Relaxed structures: MoAs

In MoAs, every Mo atom was replaced by Ta or W. Each began in the structure of MoAs, and the atoms and the lattice relaxed within its symmetry.

TaAs (I41md), held on the lattice of MoAs, relaxed in PBEsol (VASP):
{"group": "I4_1md", "cell": {"a": 3.328, "c": 11.486}, "sites": [["As", "4a", 0, 0, 0.833], ["Ta", "4a", 0, 0, 0.25]]}
